Relaxed structures: LiScTa

In LiScTa, every Sc atom was replaced by Y, Zr or Er. Each began in the structure of LiScTa, and the atoms and the lattice relaxed within its symmetry.

LiYTa (P63/mmc), held on the lattice of LiScTa, relaxed in PBE:
{"group": "P6_3/mmc", "cell": {"a": 4.92, "c": 5.343}, "sites": [["Li", "2c", "1/3", "2/3", 0.25], ["Ta", "2a", 0, 0, 0], ["Y", "2d", "1/3", "2/3", 0.75]]}
